Relaxed structures: PbSn2Se2Te

Films of PbSn2Se2Te with (11-20) faces were cut to different thicknesses. Each has the bulk's composition, and bare surfaces. The in-plane lattice was held at the bulk's, and all atoms relaxed.

PbSn2Se2Te (P3m1), relaxed in PBEsol:
{"group": "P3m1", "cell": {"a": 4.318, "c": 10.592}, "sites": [["Pb", "1b", "1/3", "2/3", 0.013], ["Se", "1b", "1/3", "2/3", 0.4951], ["Se", "1c", "2/3", "1/3", 0.183], ["Sn", "1a", 0, 0, 0.3353], ["Sn", "1c", "2/3", "1/3", 0.6469], ["Te", "1a", 0, 0, 0.8268]]}

PbSn2Se2Te (P3m1), relaxed in r2SCAN:
{"group": "P3m1", "cell": {"a": 4.365, "c": 10.879}, "sites": [["Pb", "1b", "1/3", "2/3", 0.0036], ["Se", "1b", "1/3", "2/3", 0.5039], ["Se", "1c", "2/3", "1/3", 0.1904], ["Sn", "1a", 0, 0, 0.3282], ["Sn", "1c", "2/3", "1/3", 0.6413], ["Te", "1a", 0, 0, 0.8326]]}

The (11-20) surface of PbSn2Se2Te (P3m1), 4.3 Å film, relaxed in HSE06:
12
Lattice="10.8697 0 0 0 7.5464 0 0 0 15.1559" pbc="T T F"
Pb -0.001 1.159 6.53
Sn 7.289 3.953 6.47
Te 1.817 3.66 6.551
Sn 3.784 6.476 6.605
Se 5.419 1.196 6.939
Se 8.866 6.193 7.005
Se 8.866 2.42 8.151
Se 5.419 4.97 8.217
Sn 3.784 2.703 8.551
Pb -0.001 4.933 8.626
Te 1.817 7.434 8.605
Sn 7.289 0.18 8.686

The (11-20) surface of PbSn2Se2Te (P3m1), 4.3 Å film, relaxed in PBEsol:
12
Lattice="10.5948 0 0 0 7.4774 0 0 0 15.1559" pbc="T T F"
Te 1.823 3.688 6.479
Sn 7.055 3.805 6.513
Pb 10.559 1.135 6.608
Sn 3.646 6.367 6.629
Se 5.328 1.258 6.876
Se 8.67 6.179 6.89
Se 8.67 2.44 8.266
Se 5.328 4.996 8.28
Sn 3.646 2.629 8.527
Pb 10.559 4.874 8.548
Sn 7.055 0.066 8.643
Te 1.823 7.427 8.677

The (11-20) surface of PbSn2Se2Te (P3m1), 4.3 Å film, relaxed in r2SCAN:
12
Lattice="10.874 0 0 0 7.5606 0 0 0 15.1559" pbc="T T F"
Sn 7.304 3.973 6.444
Pb 0.006 1.148 6.512
Te 1.81 3.661 6.544
Sn 3.781 6.509 6.593
Se 5.418 1.195 6.969
Se 8.867 6.197 7.028
Se 8.867 2.416 8.128
Se 5.418 4.975 8.187
Sn 3.781 2.728 8.563
Pb 0.006 4.928 8.644
Te 1.81 7.442 8.612
Sn 7.304 0.192 8.712

The (11-20) surface of PbSn2Se2Te (P3m1), 6.5 Å film, relaxed in HSE06:
18
Lattice="10.8697 0 0 0 7.5464 0 0 0 17.3119" pbc="T T F"
Te 1.745 3.619 6.407
Pb 10.853 1.42 6.587
Se 8.801 6.118 6.626
Sn 3.994 6.498 6.583
Se 5.334 1.089 6.689
Sn 7.382 4.032 6.661
Sn 3.642 2.47 8.656
Se 8.917 2.494 8.656
Pb 10.802 4.949 8.656
Se 5.47 5.019 8.656
Te 1.883 7.461 8.656
Sn 7.201 7.516 8.656
Se 5.334 1.089 10.623
Pb 10.853 1.42 10.725
Sn 7.382 4.032 10.651
Se 8.801 6.118 10.686
Sn 3.994 6.498 10.729
Te 1.745 3.619 10.904

The (11-20) surface of PbSn2Se2Te (P3m1), 6.5 Å film, relaxed in PBEsol:
18
Lattice="10.5948 0 0 0 7.4774 0 0 0 17.3119" pbc="T T F"
Te 1.752 3.594 6.423
Pb 10.535 1.4 6.601
Se 8.61 6.073 6.642
Sn 3.861 6.414 6.575
Se 5.245 1.084 6.701
Sn 7.152 3.979 6.658
Sn 3.582 2.467 8.656
Se 8.654 2.471 8.656
Pb 10.538 4.908 8.656
Se 5.305 4.979 8.656
Te 1.825 7.409 8.656
Sn 7.033 7.451 8.656
Se 5.245 1.084 10.61
Pb 10.535 1.4 10.711
Sn 7.152 3.979 10.654
Se 8.61 6.073 10.669
Sn 3.861 6.414 10.737
Te 1.752 3.594 10.889

The (11-20) surface of PbSn2Se2Te (P3m1), 6.5 Å film, relaxed in r2SCAN:
18
Lattice="10.874 0 0 0 7.5606 0 0 0 17.3119" pbc="T T F"
Te 1.746 3.616 6.401
Pb 10.842 1.414 6.588
Sn 7.378 4.045 6.648
Se 8.806 6.133 6.632
Sn 4 6.507 6.57
Se 5.347 1.088 6.694
Sn 3.65 2.486 8.656
Se 8.902 2.504 8.656
Se 5.471 5.027 8.656
Pb 10.815 4.965 8.656
Te 1.891 7.471 8.656
Sn 7.211 7.546 8.656
Se 5.347 1.088 10.618
Pb 10.842 1.414 10.724
Sn 7.378 4.045 10.664
Se 8.806 6.133 10.68
Sn 4 6.507 10.742
Te 1.746 3.616 10.911

The (11-20) surface of PbSn2Se2Te (P3m1), 8.6 Å film, relaxed in HSE06:
24
Lattice="10.8697 0 0 0 7.5464 0 0 0 19.4678" pbc="T T F"
Te 1.827 3.677 6.345
Pb 10.819 1.262 6.385
Sn 7.322 3.955 6.473
Sn 3.875 6.474 6.467
Se 5.451 1.169 6.683
Se 8.822 6.226 6.71
Se 8.917 2.41 8.199
Se 5.396 4.982 8.203
Sn 3.752 2.621 8.34
Pb 10.849 4.947 8.423
Te 1.804 7.474 8.406
Sn 7.253 0.082 8.478
Pb 10.849 1.174 11.045
Sn 7.253 3.855 10.989
Te 1.804 3.701 11.062
Sn 3.752 6.394 11.128
Se 5.396 1.209 11.264
Se 8.917 6.183 11.269
Se 8.822 2.453 12.758
Se 5.451 4.943 12.785
Sn 7.322 0.182 12.995
Sn 3.875 2.701 13.001
Pb 10.819 5.035 13.083
Te 1.827 7.45 13.123

The (11-20) surface of PbSn2Se2Te (P3m1), 8.6 Å film, relaxed in PBEsol:
24
Lattice="10.5948 0 0 0 7.4774 0 0 0 19.4678" pbc="T T F"
Te 1.814 3.68 6.342
Pb 10.5 1.265 6.552
Se 8.606 6.191 6.632
Sn 3.784 6.344 6.621
Se 5.346 1.186 6.662
Sn 7.089 3.855 6.682
Sn 3.652 2.547 8.376
Pb 10.528 4.929 8.399
Sn 7.053 0.017 8.498
Se 8.71 2.428 8.459
Se 5.285 4.979 8.491
Te 1.797 7.443 8.546
Te 1.797 3.705 10.922
Se 5.285 1.24 10.977
Sn 7.053 3.756 10.97
Se 8.71 6.167 11.009
Pb 10.528 1.19 11.069
Sn 3.652 6.286 11.092
Sn 7.089 0.116 12.786
Se 8.606 2.452 12.836
Sn 3.784 2.605 12.847
Se 5.346 4.925 12.806
Pb 10.5 5.003 12.916
Te 1.814 7.418 13.126

The (11-20) surface of PbSn2Se2Te (P3m1), 8.6 Å film, relaxed in r2SCAN:
24
Lattice="10.874 0 0 0 7.5606 0 0 0 19.4678" pbc="T T F"
Pb 10.822 1.253 6.35
Te 1.819 3.68 6.353
Sn 7.338 3.967 6.434
Sn 3.875 6.499 6.426
Se 5.457 1.167 6.701
Se 8.819 6.236 6.744
Se 5.392 4.985 8.149
Se 8.921 2.404 8.169
Sn 3.759 2.639 8.345
Te 1.802 7.482 8.383
Sn 7.258 0.097 8.504
Pb 10.855 4.954 8.453
Pb 10.855 1.174 11.015
Sn 7.258 3.877 10.964
Te 1.802 3.702 11.085
Sn 3.759 6.419 11.122
Se 5.392 1.205 11.319
Se 8.921 6.184 11.299
Se 8.819 2.456 12.724
Se 5.457 4.947 12.767
Sn 7.338 0.187 13.033
Sn 3.875 2.719 13.042
Pb 10.822 5.034 13.117
Te 1.819 7.46 13.114
